Relaxed structures: ZrRuSi

Hydrostatic pressure was applied to ZrRuSi. The atoms and the lattice relaxed at each pressure.

ZrRuSi (P-62m), unstable to distortion according to a learned potential, relaxed in PBEsol (Quantum ESPRESSO):
{"group": "P-62m", "cell": {"a": 6.643, "c": 3.665}, "sites": [["Ru", "3f", 0, 0.2442, 0], ["Si", "1b", 0, 0, 0.5], ["Si", "2c", "1/3", "2/3", 0], ["Zr", "3g", 0, 0.5853, 0.5]]}

ZrRuSi (P-62m), at 3 GPa, relaxed in PBEsol (Quantum ESPRESSO):
{"group": "P-62m", "cell": {"a": 6.614, "c": 3.645}, "sites": [["Ru", "3f", 0, 0.2445, 0], ["Si", "1b", 0, 0, 0.5], ["Si", "2c", "1/3", "2/3", 0], ["Zr", "3g", 0, 0.5853, 0.5]]}

ZrRuSi (P-62m), at 6 GPa, relaxed in PBEsol (Quantum ESPRESSO):
{"group": "P-62m", "cell": {"a": 6.588, "c": 3.626}, "sites": [["Ru", "3f", 0, 0.2447, 0], ["Si", "1b", 0, 0, 0.5], ["Si", "2c", "1/3", "2/3", 0], ["Zr", "3g", 0, 0.5853, 0.5]]}

ZrRuSi (P-62m), at 12 GPa, relaxed in PBEsol (Quantum ESPRESSO):
{"group": "P-62m", "cell": {"a": 6.539, "c": 3.592}, "sites": [["Ru", "3f", 0, 0.2451, 0], ["Si", "1b", 0, 0, 0.5], ["Si", "2c", "1/3", "2/3", 0], ["Zr", "3g", 0, 0.5854, 0.5]]}
